Relaxed structures: Y2Sc2AlN5

A uniaxial stress strained Y2Sc2AlN5 along [1-100]. Positive strain is tensile. The atoms and the rest of the lattice relaxed, so that the only stress is the imposed one.

Y2Sc2AlN5 (R3m), relaxed in HSE06:
{"group": "R3m", "cell": {"a": 3.24, "c": 39.428}, "sites": [["Al", "3a", 0, 0, 0.1969], ["N", "3a", 0, 0, 0.1034], ["N", "3a", 0, 0, 0.298], ["N", "3a", 0, 0, 0.5017], ["N", "3a", 0, 0, 0.7049], ["N", "3a", 0, 0, 0.8916], ["Sc", "3a", 0, 0, 0.4044], ["Sc", "3a", 0, 0, 0.8029], ["Y", "3a", 0, 0, 0.0016], ["Y", "3a", 0, 0, 0.5946]]}

Y2Sc2AlN5 (R3m), relaxed in CAM-B3LYP+SOC:
{"group": "R3m", "cell": {"a": 3.245, "c": 39.528}, "sites": [["Al", "3a", 0, 0, 0.8032], ["N", "3a", 0, 0, 0.1084], ["N", "3a", 0, 0, 0.2951], ["N", "3a", 0, 0, 0.4984], ["N", "3a", 0, 0, 0.702], ["N", "3a", 0, 0, 0.8966], ["Sc", "3a", 0, 0, 0.1971], ["Sc", "3a", 0, 0, 0.5956], ["Y", "3a", 0, 0, 0.4054], ["Y", "3a", 0, 0, 0.9983]]}

Y2Sc2AlN5 (R3m), -2% uniaxial strain along [1-100], relaxed in HSE06:
{"group": "Cm", "cell": {"a": 5.499, "b": 3.264, "c": 13.296, "beta": 97.51}, "sites": [["Al", "2a", 0.2001, 0, 0.5907], ["N", "2a", 0.0981, 0, 0.3102], ["N", "2a", 0.2008, 0.5, 0.1147], ["N", "2a", 0.3015, 0, 0.8941], ["N", "2a", 0.4017, 0.5, 0.6746], ["N", "2a", 0.4956, 0, 0.505], ["Sc", "2a", 0.2979, 0.5, 0.4088], ["Sc", "2a", 0.4004, 0, 0.2131], ["Y", "2a", 0.002, 0, 0.005], ["Y", "2a", 0.1019, 0.5, 0.7839]]}

Y2Sc2AlN5 (R3m), -2% uniaxial strain along [1-100], relaxed in PBEsol:
{"group": "Cm", "cell": {"a": 5.483, "b": 3.252, "c": 13.252, "beta": 97.64}, "sites": [["Al", "2a", 0.1997, 0, 0.5904], ["N", "2a", 0.0986, 0, 0.3101], ["N", "2a", 0.2013, 0.5, 0.1151], ["N", "2a", 0.301, 0, 0.8942], ["N", "2a", 0.4003, 0.5, 0.6742], ["N", "2a", 0.4962, 0, 0.5045], ["Sc", "2a", 0.2984, 0.5, 0.4085], ["Sc", "2a", 0.401, 0, 0.2134], ["Y", "2a", 0.0022, 0, 0.0055], ["Y", "2a", 0.1012, 0.5, 0.7841]]}

Y2Sc2AlN5 (R3m), -2% uniaxial strain along [1-100], relaxed in r2SCAN:
{"group": "Cm", "cell": {"a": 5.513, "b": 3.272, "c": 13.338, "beta": 97.53}, "sites": [["Al", "2a", 0.2, 0, 0.5905], ["N", "2a", 0.098, 0, 0.3102], ["N", "2a", 0.201, 0.5, 0.1149], ["N", "2a", 0.3016, 0, 0.8941], ["N", "2a", 0.4016, 0.5, 0.6741], ["N", "2a", 0.4953, 0, 0.505], ["Sc", "2a", 0.2977, 0.5, 0.4087], ["Sc", "2a", 0.4005, 0, 0.2133], ["Y", "2a", 0.0022, 0, 0.0052], ["Y", "2a", 0.102, 0.5, 0.7839]]}

Y2Sc2AlN5 (R3m), -2% uniaxial strain along [1-100], relaxed in CAM-B3LYP+SOC:
{"group": "Cm", "cell": {"a": 5.509, "b": 3.273, "c": 13.322, "beta": 97.37}, "sites": [["Al", "2a", 0.2006, 0, 0.5905], ["N", "2a", 0.0972, 0, 0.3102], ["N", "2a", 0.2005, 0.5, 0.1147], ["N", "2a", 0.3024, 0, 0.8941], ["N", "2a", 0.4035, 0.5, 0.6746], ["N", "2a", 0.4939, 0, 0.5049], ["Sc", "2a", 0.2968, 0.5, 0.4087], ["Sc", "2a", 0.3998, 0, 0.2132], ["Y", "2a", 0.0021, 0, 0.0051], ["Y", "2a", 0.1032, 0.5, 0.7839]]}

Y2Sc2AlN5 (R3m), -1% uniaxial strain along [1-100], relaxed in HSE06:
{"group": "Cm", "cell": {"a": 5.555, "b": 3.252, "c": 13.284, "beta": 97.78}, "sites": [["Al", "2a", 0.1986, 0, 0.5906], ["N", "2a", 0.1007, 0, 0.3103], ["N", "2a", 0.2028, 0.5, 0.1147], ["N", "2a", 0.2998, 0, 0.894], ["N", "2a", 0.3968, 0.5, 0.6746], ["N", "2a", 0.4985, 0, 0.5051], ["Sc", "2a", 0.3004, 0.5, 0.4088], ["Sc", "2a", 0.4023, 0, 0.2131], ["Y", "2a", 0.0018, 0, 0.0049], ["Y", "2a", 0.0983, 0.5, 0.7839]]}

Y2Sc2AlN5 (R3m), -1% uniaxial strain along [1-100], relaxed in PBEsol:
{"group": "Cm", "cell": {"a": 5.539, "b": 3.241, "c": 13.235, "beta": 97.85}, "sites": [["Al", "2a", 0.3017, 0.5, 0.4096], ["N", "2a", 0.0013, 0.5, 0.4955], ["N", "2a", 0.1039, 0, 0.3257], ["N", "2a", 0.2004, 0.5, 0.1058], ["N", "2a", 0.2969, 0, 0.8849], ["N", "2a", 0.3991, 0.5, 0.6899], ["Sc", "2a", 0.0973, 0.5, 0.7866], ["Sc", "2a", 0.1994, 0, 0.5914], ["Y", "2a", 0.402, 0, 0.216], ["Y", "2a", 0.498, 0.5, 0.9946]]}

Y2Sc2AlN5 (R3m), -1% uniaxial strain along [1-100], relaxed in r2SCAN:
{"group": "Cm", "cell": {"a": 5.569, "b": 3.26, "c": 13.325, "beta": 97.78}, "sites": [["Al", "2a", 0.1985, 0, 0.5904], ["N", "2a", 0.1006, 0, 0.3103], ["N", "2a", 0.2029, 0.5, 0.1149], ["N", "2a", 0.2999, 0, 0.8941], ["N", "2a", 0.3967, 0.5, 0.6741], ["N", "2a", 0.4983, 0, 0.505], ["Sc", "2a", 0.3003, 0.5, 0.4087], ["Sc", "2a", 0.4024, 0, 0.2133], ["Y", "2a", 0.002, 0, 0.0052], ["Y", "2a", 0.0984, 0.5, 0.7839]]}

Y2Sc2AlN5 (R3m), -1% uniaxial strain along [1-100], relaxed in CAM-B3LYP+SOC:
{"group": "Cm", "cell": {"a": 5.565, "b": 3.259, "c": 13.313, "beta": 97.7}, "sites": [["Al", "2a", 0.1989, 0, 0.5905], ["N", "2a", 0.1002, 0, 0.3103], ["N", "2a", 0.2026, 0.5, 0.1147], ["N", "2a", 0.3002, 0, 0.8941], ["N", "2a", 0.3978, 0.5, 0.6747], ["N", "2a", 0.4976, 0, 0.5049], ["Sc", "2a", 0.2998, 0.5, 0.4088], ["Sc", "2a", 0.402, 0, 0.2132], ["Y", "2a", 0.0019, 0, 0.005], ["Y", "2a", 0.099, 0.5, 0.7839]]}

Y2Sc2AlN5 (R3m), +1% uniaxial strain along [1-100], relaxed in HSE06:
{"group": "Cm", "cell": {"a": 5.668, "b": 3.228, "c": 13.271, "beta": 98.47}, "sites": [["Al", "2a", 0.3051, 0.5, 0.4093], ["N", "2a", 0.1139, 0, 0.3252], ["N", "2a", 0.2038, 0.5, 0.106], ["N", "2a", 0.2929, 0, 0.8855], ["N", "2a", 0.3937, 0.5, 0.6898], ["N", "2a", 0.4949, 0, 0.4951], ["Sc", "2a", 0.0935, 0.5, 0.7869], ["Sc", "2a", 0.1946, 0, 0.5912], ["Y", "2a", 0.4091, 0, 0.2161], ["Y", "2a", 0.4984, 0.5, 0.9951]]}

Y2Sc2AlN5 (R3m), +1% uniaxial strain along [1-100], relaxed in PBEsol:
{"group": "Cm", "cell": {"a": 5.651, "b": 3.22, "c": 13.211, "beta": 98.41}, "sites": [["Al", "2a", 0.3049, 0.5, 0.4095], ["N", "2a", 0.1134, 0, 0.3255], ["N", "2a", 0.2035, 0.5, 0.1059], ["N", "2a", 0.2929, 0, 0.885], ["N", "2a", 0.394, 0.5, 0.6899], ["N", "2a", 0.4955, 0, 0.4957], ["Sc", "2a", 0.0937, 0.5, 0.7866], ["Sc", "2a", 0.1949, 0, 0.5914], ["Y", "2a", 0.4088, 0, 0.2159], ["Y", "2a", 0.4983, 0.5, 0.9946]]}

Y2Sc2AlN5 (R3m), +1% uniaxial strain along [1-100], relaxed in r2SCAN:
{"group": "Cm", "cell": {"a": 5.682, "b": 3.236, "c": 13.31, "beta": 98.45}, "sites": [["Al", "2a", 0.3052, 0.5, 0.4095], ["N", "2a", 0.1141, 0, 0.3257], ["N", "2a", 0.2038, 0.5, 0.1059], ["N", "2a", 0.2928, 0, 0.8852], ["N", "2a", 0.3937, 0.5, 0.6898], ["N", "2a", 0.4947, 0, 0.4951], ["Sc", "2a", 0.0935, 0.5, 0.7867], ["Sc", "2a", 0.1945, 0, 0.5912], ["Y", "2a", 0.4092, 0, 0.216], ["Y", "2a", 0.4984, 0.5, 0.9948]]}

Y2Sc2AlN5 (R3m), +1% uniaxial strain along [1-100], relaxed in CAM-B3LYP+SOC:
{"group": "Cm", "cell": {"a": 5.677, "b": 3.232, "c": 13.309, "beta": 98.53}, "sites": [["Al", "2a", 0.1942, 0, 0.5906], ["N", "2a", 0.006, 0.5, 0.5048], ["N", "2a", 0.1067, 0, 0.3102], ["N", "2a", 0.2074, 0.5, 0.1146], ["N", "2a", 0.2959, 0, 0.8941], ["N", "2a", 0.3853, 0.5, 0.6748], ["Sc", "2a", 0.3058, 0.5, 0.4088], ["Sc", "2a", 0.4068, 0, 0.2132], ["Y", "2a", 0.0016, 0, 0.005], ["Y", "2a", 0.0903, 0.5, 0.7839]]}

Y2Sc2AlN5 (R3m), +2% uniaxial strain along [1-100], relaxed in HSE06:
{"group": "Cm", "cell": {"a": 5.724, "b": 3.216, "c": 13.271, "beta": 98.87}, "sites": [["Al", "2a", 0.3077, 0.5, 0.4092], ["N", "2a", 0.1193, 0, 0.325], ["N", "2a", 0.2054, 0.5, 0.106], ["N", "2a", 0.2905, 0, 0.8856], ["N", "2a", 0.3909, 0.5, 0.6899], ["N", "2a", 0.4913, 0, 0.4953], ["Sc", "2a", 0.0915, 0.5, 0.7869], ["Sc", "2a", 0.1924, 0, 0.5912], ["Y", "2a", 0.4127, 0, 0.216], ["Y", "2a", 0.4984, 0.5, 0.995]]}

Y2Sc2AlN5 (R3m), +2% uniaxial strain along [1-100], relaxed in PBEsol:
{"group": "Cm", "cell": {"a": 5.707, "b": 3.209, "c": 13.205, "beta": 98.76}, "sites": [["Al", "2a", 0.307, 0.5, 0.4094], ["N", "2a", 0.1184, 0, 0.3254], ["N", "2a", 0.205, 0.5, 0.1059], ["N", "2a", 0.2907, 0, 0.8852], ["N", "2a", 0.3913, 0.5, 0.6901], ["N", "2a", 0.4923, 0, 0.4959], ["Sc", "2a", 0.0919, 0.5, 0.7866], ["Sc", "2a", 0.1928, 0, 0.5914], ["Y", "2a", 0.4121, 0, 0.2158], ["Y", "2a", 0.4984, 0.5, 0.9945]]}

Y2Sc2AlN5 (R3m), +2% uniaxial strain along [1-100], relaxed in r2SCAN:
{"group": "Cm", "cell": {"a": 5.738, "b": 3.224, "c": 13.31, "beta": 98.84}, "sites": [["Al", "2a", 0.3078, 0.5, 0.4094], ["N", "2a", 0.1196, 0, 0.3255], ["N", "2a", 0.2055, 0.5, 0.106], ["N", "2a", 0.2904, 0, 0.8854], ["N", "2a", 0.3907, 0.5, 0.6899], ["N", "2a", 0.4909, 0, 0.4953], ["Sc", "2a", 0.0915, 0.5, 0.7867], ["Sc", "2a", 0.1923, 0, 0.5912], ["Y", "2a", 0.4129, 0, 0.2159], ["Y", "2a", 0.4984, 0.5, 0.9947]]}

Y2Sc2AlN5 (R3m), +2% uniaxial strain along [1-100], relaxed in CAM-B3LYP+SOC:
{"group": "Cm", "cell": {"a": 5.734, "b": 3.218, "c": 13.315, "beta": 98.99}, "sites": [["Al", "2a", 0.3095, 0.5, 0.4093], ["N", "2a", 0.1208, 0, 0.325], ["N", "2a", 0.2059, 0.5, 0.1059], ["N", "2a", 0.2899, 0, 0.8856], ["N", "2a", 0.3898, 0.5, 0.69], ["N", "2a", 0.4895, 0, 0.4955], ["Sc", "2a", 0.0909, 0.5, 0.7868], ["Sc", "2a", 0.1917, 0, 0.5912], ["Y", "2a", 0.4137, 0, 0.2159], ["Y", "2a", 0.4983, 0.5, 0.9949]]}

Y2Sc2AlN5 (R3m), +2% uniaxial strain along [1-100], other dimensions held, relaxed in HSE06:
{"group": "Cm", "cell": {"a": 5.724, "b": 3.24, "c": 13.28, "beta": 98.26}, "sites": [["Al", "2a", 0.1938, 0, 0.5908], ["N", "2a", 0.006, 0.5, 0.5048], ["N", "2a", 0.107, 0, 0.3101], ["N", "2a", 0.2077, 0.5, 0.1143], ["N", "2a", 0.2959, 0, 0.894], ["N", "2a", 0.3849, 0.5, 0.6751], ["Sc", "2a", 0.3058, 0.5, 0.4088], ["Sc", "2a", 0.407, 0, 0.213], ["Y", "2a", 0.0017, 0, 0.0049], ["Y", "2a", 0.0901, 0.5, 0.7841]]}

Y2Sc2AlN5 (R3m), +2% uniaxial strain along [1-100], other dimensions held, relaxed in PBEsol:
{"group": "Cm", "cell": {"a": 5.707, "b": 3.23, "c": 13.226, "beta": 98.27}, "sites": [["Al", "2a", 0.3058, 0.5, 0.4094], ["N", "2a", 0.1148, 0, 0.3252], ["N", "2a", 0.2039, 0.5, 0.1059], ["N", "2a", 0.2923, 0, 0.8853], ["N", "2a", 0.3932, 0.5, 0.6901], ["N", "2a", 0.4946, 0, 0.4958], ["Sc", "2a", 0.0932, 0.5, 0.7867], ["Sc", "2a", 0.1944, 0, 0.5914], ["Y", "2a", 0.4096, 0, 0.2157], ["Y", "2a", 0.4982, 0.5, 0.9946]]}

Y2Sc2AlN5 (R3m), +2% uniaxial strain along [1-100], other dimensions held, relaxed in r2SCAN:
{"group": "Cm", "cell": {"a": 5.738, "b": 3.248, "c": 13.321, "beta": 98.26}, "sites": [["Al", "2a", 0.3062, 0.5, 0.4094], ["N", "2a", 0.1154, 0, 0.3254], ["N", "2a", 0.2042, 0.5, 0.1059], ["N", "2a", 0.2922, 0, 0.8855], ["N", "2a", 0.3929, 0.5, 0.6899], ["N", "2a", 0.4938, 0, 0.4952], ["Sc", "2a", 0.093, 0.5, 0.7868], ["Sc", "2a", 0.1941, 0, 0.5913], ["Y", "2a", 0.41, 0, 0.2159], ["Y", "2a", 0.4983, 0.5, 0.9948]]}

Y2Sc2AlN5 (R3m), +2% uniaxial strain along [1-100], other dimensions held, relaxed in CAM-B3LYP+SOC:
{"group": "Cm", "cell": {"a": 5.733, "b": 3.245, "c": 13.314, "beta": 98.25}, "sites": [["Al", "2a", 0.3073, 0.5, 0.4093], ["N", "2a", 0.1156, 0, 0.3249], ["N", "2a", 0.2043, 0.5, 0.1059], ["N", "2a", 0.2921, 0, 0.8856], ["N", "2a", 0.3925, 0.5, 0.6899], ["N", "2a", 0.4931, 0, 0.4953], ["Sc", "2a", 0.0927, 0.5, 0.7869], ["Sc", "2a", 0.1939, 0, 0.5912], ["Y", "2a", 0.4102, 0, 0.2159], ["Y", "2a", 0.4982, 0.5, 0.995]]}
